Relaxed structures: MgHgZnS3

In MgHgZnS3, one Hg atom in 8 (site 2 of 2) was replaced by In or Bi. All runs used one cell of 48 atoms, in which the atoms and the lattice relaxed.

MgHgZnS3 (P3m1), relaxed in r2SCAN+rVV10:
{"group": "P3m1", "cell": {"a": 3.968, "c": 19.689}, "sites": [["Hg", "1a", 0, 0, 0.8335], ["Hg", "1b", "1/3", "2/3", 0.4874], ["Mg", "1b", "1/3", "2/3", 0.0117], ["Mg", "1c", "2/3", "1/3", 0.6654], ["S", "1a", 0, 0, 0.0532], ["S", "1a", 0, 0, 0.7058], ["S", "1b", "1/3", "2/3", 0.3596], ["S", "1b", "1/3", "2/3", 0.8882], ["S", "1c", "2/3", "1/3", 0.2069], ["S", "1c", "2/3", "1/3", 0.542], ["Zn", "1a", 0, 0, 0.1712], ["Zn", "1c", "2/3", "1/3", 0.325]]}

In substituting for Hg (site 2 of 2) in MgHgZnS3 (P3m1), 1 in 8, spin-polarized, relaxed in r2SCAN:
{"group": "P3m1", "cell": {"a": 7.991, "c": 19.807}, "sites": [["Hg", "1c", "2/3", "1/3", 0.1673], ["Hg", "3d", 0.0084, 0.5042, 0.5141], ["Hg", "3d", 0.1668, 0.3335, 0.1644], ["In", "1a", 0, 0, 0.5071], ["Mg", "1a", 0, 0, 0.9884], ["Mg", "1b", "1/3", "2/3", 0.3312], ["Mg", "3d", 0.3315, 0.1658, 0.3329], ["Mg", "3d", 0.5003, 0.0006, 0.9886], ["S", "1a", 0, 0, 0.1114], ["S", "1a", 0, 0, 0.6365], ["S", "1b", "1/3", "2/3", 0.4548], ["S", "1b", "1/3", "2/3", 0.7951], ["S", "1c", "2/3", "1/3", 0.2961], ["S", "1c", "2/3", "1/3", 0.9465], ["S", "3d", 0.0007, 0.5004, 0.6421], ["S", "3d", 0.1663, 0.3326, 0.2932], ["S", "3d", 0.1667, 0.3333, 0.9475], ["S", "3d", 0.3308, 0.1654, 0.4585], ["S", "3d", 0.3319, 0.1659, 0.7936], ["S", "3d", 0.5009, 0.0018, 0.1118], ["Zn", "1b", "1/3", "2/3", 0.6778], ["Zn", "1c", "2/3", "1/3", 0.829], ["Zn", "3d", 0.1666, 0.3333, 0.8301], ["Zn", "3d", 0.3354, 0.1677, 0.6761]]}

In substituting for Hg (site 2 of 2) in MgHgZnS3 (P3m1), 1 in 8, spin-polarized, relaxed in PBEsol:
{"group": "P3m1", "cell": {"a": 7.958, "c": 19.652}, "sites": [["Hg", "1c", "2/3", "1/3", 0.1667], ["Hg", "3d", 0.0068, 0.5034, 0.5137], ["Hg", "3d", 0.1668, 0.3336, 0.1644], ["In", "1a", 0, 0, 0.5078], ["Mg", "1a", 0, 0, 0.9887], ["Mg", "1b", "1/3", "2/3", 0.332], ["Mg", "3d", 0.3319, 0.166, 0.333], ["Mg", "3d", 0.5002, 0.0005, 0.9887], ["S", "1a", 0, 0, 0.1127], ["S", "1a", 0, 0, 0.6377], ["S", "1b", "1/3", "2/3", 0.4568], ["S", "1b", "1/3", "2/3", 0.7945], ["S", "1c", "2/3", "1/3", 0.2952], ["S", "1c", "2/3", "1/3", 0.9462], ["S", "3d", 0.0007, 0.5004, 0.6416], ["S", "3d", 0.1665, 0.3329, 0.293], ["S", "3d", 0.1667, 0.3334, 0.947], ["S", "3d", 0.3323, 0.1661, 0.7934], ["S", "3d", 0.333, 0.1665, 0.4595], ["S", "3d", 0.5008, 0.0016, 0.113], ["Zn", "1b", "1/3", "2/3", 0.6769], ["Zn", "1c", "2/3", "1/3", 0.8284], ["Zn", "3d", 0.1666, 0.3333, 0.8292], ["Zn", "3d", 0.3354, 0.1677, 0.6756]]}

In substituting for Hg (site 2 of 2) in MgHgZnS3 (P3m1), 1 in 8, spin-polarized, relaxed in r2SCAN+rVV10 (doubtful):
{"group": "P3m1", "cell": {"a": 7.951, "c": 19.76}, "sites": [["Hg", "1c", "2/3", "1/3", 0.1683], ["Hg", "3d", 0.0094, 0.5047, 0.5147], ["Hg", "3d", 0.1668, 0.3336, 0.1646], ["In", "1a", 0, 0, 0.5071], ["Mg", "1a", 0, 0, 0.9883], ["Mg", "1b", "1/3", "2/3", 0.331], ["Mg", "3d", 0.3313, 0.1656, 0.3333], ["Mg", "3d", 0.5004, 0.0008, 0.9885], ["S", "1a", 0, 0, 0.1111], ["S", "1a", 0, 0, 0.6364], ["S", "1b", "1/3", "2/3", 0.4544], ["S", "1b", "1/3", "2/3", 0.795], ["S", "1c", "2/3", "1/3", 0.2963], ["S", "1c", "2/3", "1/3", 0.946], ["S", "3d", 0.0008, 0.5004, 0.6424], ["S", "3d", 0.1662, 0.3324, 0.293], ["S", "3d", 0.1667, 0.3334, 0.9473], ["S", "3d", 0.3315, 0.1658, 0.4586], ["S", "3d", 0.3317, 0.1659, 0.7934], ["S", "3d", 0.5012, 0.0024, 0.1116], ["Zn", "1b", "1/3", "2/3", 0.6779], ["Zn", "1c", "2/3", "1/3", 0.8285], ["Zn", "3d", 0.1666, 0.3333, 0.8299], ["Zn", "3d", 0.335, 0.1675, 0.676]]}

Bi substituting for Hg (site 2 of 2) in MgHgZnS3 (P3m1), 1 in 8, spin-polarized, relaxed in r2SCAN:
{"group": "P3m1", "cell": {"a": 7.98, "c": 20.054}, "sites": [["Bi", "1a", 0, 0, 0.5005], ["Hg", "1c", "2/3", "1/3", 0.1585], ["Hg", "3d", 0.0064, 0.5032, 0.5176], ["Hg", "3d", 0.1665, 0.3331, 0.1649], ["Mg", "1a", 0, 0, 0.9891], ["Mg", "1b", "1/3", "2/3", 0.3339], ["Mg", "3d", 0.0012, 0.5006, 0.9885], ["Mg", "3d", 0.3365, 0.1682, 0.327], ["S", "1a", 0, 0, 0.1114], ["S", "1a", 0, 0, 0.6505], ["S", "1b", "1/3", "2/3", 0.4573], ["S", "1b", "1/3", "2/3", 0.7955], ["S", "1c", "2/3", "1/3", 0.2865], ["S", "1c", "2/3", "1/3", 0.9494], ["S", "3d", 0.0039, 0.5019, 0.1104], ["S", "3d", 0.1665, 0.333, 0.9478], ["S", "3d", 0.1677, 0.3355, 0.2918], ["S", "3d", 0.3356, 0.1678, 0.7971], ["S", "3d", 0.3498, 0.1749, 0.4504], ["S", "3d", 0.5006, 0.0011, 0.6439], ["Zn", "1b", "1/3", "2/3", 0.679], ["Zn", "1c", "2/3", "1/3", 0.8332], ["Zn", "3d", 0.1665, 0.333, 0.8314], ["Zn", "3d", 0.3312, 0.1656, 0.681]]}

Bi substituting for Hg (site 2 of 2) in MgHgZnS3 (P3m1), 1 in 8, spin-polarized, relaxed in PBEsol:
{"group": "P3m1", "cell": {"a": 7.946, "c": 19.875}, "sites": [["Bi", "1a", 0, 0, 0.5027], ["Hg", "1c", "2/3", "1/3", 0.1585], ["Hg", "3d", 0.0065, 0.5033, 0.517], ["Hg", "3d", 0.1665, 0.3329, 0.1649], ["Mg", "1a", 0, 0, 0.9892], ["Mg", "1b", "1/3", "2/3", 0.3341], ["Mg", "3d", 0.0014, 0.5007, 0.9886], ["Mg", "3d", 0.3367, 0.1683, 0.3278], ["S", "1a", 0, 0, 0.1126], ["S", "1a", 0, 0, 0.6501], ["S", "1b", "1/3", "2/3", 0.4584], ["S", "1b", "1/3", "2/3", 0.795], ["S", "1c", "2/3", "1/3", 0.2864], ["S", "1c", "2/3", "1/3", 0.9489], ["S", "3d", 0.004, 0.502, 0.1116], ["S", "3d", 0.1664, 0.3328, 0.9471], ["S", "3d", 0.1676, 0.3353, 0.2918], ["S", "3d", 0.3355, 0.1678, 0.7964], ["S", "3d", 0.3527, 0.1763, 0.4523], ["S", "3d", 0.5005, 0.0009, 0.6432], ["Zn", "1b", "1/3", "2/3", 0.6781], ["Zn", "1c", "2/3", "1/3", 0.8323], ["Zn", "3d", 0.1665, 0.333, 0.8304], ["Zn", "3d", 0.3327, 0.1663, 0.6799]]}

Bi substituting for Hg (site 2 of 2) in MgHgZnS3 (P3m1), 1 in 8, spin-polarized, relaxed in r2SCAN+rVV10:
{"group": "P3m1", "cell": {"a": 7.937, "c": 20.002}, "sites": [["Bi", "1a", 0, 0, 0.5011], ["Hg", "1c", "2/3", "1/3", 0.1581], ["Hg", "3d", 0.0062, 0.5031, 0.518], ["Hg", "3d", 0.1664, 0.3329, 0.1655], ["Mg", "1a", 0, 0, 0.9891], ["Mg", "1b", "1/3", "2/3", 0.3343], ["Mg", "3d", 0.0014, 0.5007, 0.9885], ["Mg", "3d", 0.337, 0.1685, 0.3272], ["S", "1a", 0, 0, 0.1113], ["S", "1a", 0, 0, 0.6504], ["S", "1b", "1/3", "2/3", 0.4575], ["S", "1b", "1/3", "2/3", 0.7953], ["S", "1c", "2/3", "1/3", 0.2859], ["S", "1c", "2/3", "1/3", 0.9492], ["S", "3d", 0.0047, 0.5023, 0.1102], ["S", "3d", 0.1664, 0.3328, 0.9474], ["S", "3d", 0.1678, 0.3355, 0.2919], ["S", "3d", 0.3356, 0.1678, 0.7969], ["S", "3d", 0.351, 0.1755, 0.4504], ["S", "3d", 0.5006, 0.0012, 0.644], ["Zn", "1b", "1/3", "2/3", 0.679], ["Zn", "1c", "2/3", "1/3", 0.833], ["Zn", "3d", 0.1665, 0.333, 0.8311], ["Zn", "3d", 0.3317, 0.1658, 0.6809]]}
